Relaxed structures: ZrSnSe4

In ZrSnSe4, a fraction x of the Zr atoms was replaced by Hf. Every composition used one cell of 12 atoms with 2 of these sites, and the atoms and the lattice relaxed.

HfSnSe4 (C2), relaxed in PBEsol (GPAW):
{"group": "C2", "cell": {"a": 8.169, "b": 10.849, "c": 5.777, "beta": 134.99}, "sites": [["Hf", "2b", 0, 0.75, 0.5], ["Se", "4c", 0.2264, 0.37, 0.4799], ["Se", "4c", 0.2466, 0.13, 0.973], ["Sn", "2a", 0, 0, 0]]}
